Crystal record: La2Fe2In (P4/mbm)

The starting structure is that of La2Ni2In (Pbam), with Ni replaced by Fe.

Method
VASP relaxed the atoms and the lattice in PBE, with PBE PAW potentials (Fe_pv, In_d, La), a 520 eV cutoff, Gaussian smearing of 0.1 eV and 4×4×6 k-points along the computed cell's own vectors. The spins are collinear and spin–orbit coupling is left out, so no moment has an orbital part. An atom's moment is the part within a sphere round it, so the atoms' moments needn't add up to the cell's. In a test, such moments on V to Ni lay typically 0.2 to 0.4 μB from measured ordered moments. In a test, a search of spin orders like the one below ended with antiparallel spins for three in four known antiferromagnets, and with parallel ones for seven in eight ferromagnets.

Computing times, on virtual CPUs of a shared server
Method | k-points | Work | Runs | Total CPU time
PBE (VASP) | 4×4×6 | 1 cell of 10 atoms, relaxed | 8 | 14 h
A total includes any relaxation, mostly from another method's geometry, and further runs for band edges, spin states, other properties or references, whose cells and meshes can differ.

The PBE formation energy is against the pure elements, each relaxed by the same method, and has no fitted corrections. In a test on known compounds, such values lay typically 0.05 eV per atom from measured enthalpies, and over 0.18 in one case of ten. It doesn't show whether the crystal is stable against other compounds.

Structure
The crystal is tetragonal, P4/mbm (No. 127), with a = 7.378 Å, c = 4.306 Å. These and the sites are of the conventional cell, and the computed one has 10 atoms.

Element | Site | Position | Spin moment in PBE (μB)
Fe | 4g | 0.1076, 0.3924, 0 | 2.09
In | 2a | 0, 0, 0 | −0.06
La | 4h | 0.3173, 0.1827, 1/2 | −0.17

Results
Property | Method and value
Net spin moment of the 10-atom cell | PBE gives 6.93 μB
Formation energy | PBE gives −0.072 eV/atom
Volume | PBE gives 23.44 Å³ per atom

In PBE the state given has parallel spins, and no gap or one of under 0.1 eV. Its spins started with sizes of 3 μB on Fe. The crystal was first relaxed from a start with parallel spins, and two other patterns of signs were then tried at that geometry. The first state is the one given. The nearest other had antiparallel spins that cancel, and lay 32 meV per atom of Fe above it. An order that wasn't tried may lie lower. The relaxation kept the symmetry of the atoms and their starting spins. Any distortions of under 0.02 Å were then averaged out. The crystal started in the space group Pbam and ended in P4/mbm.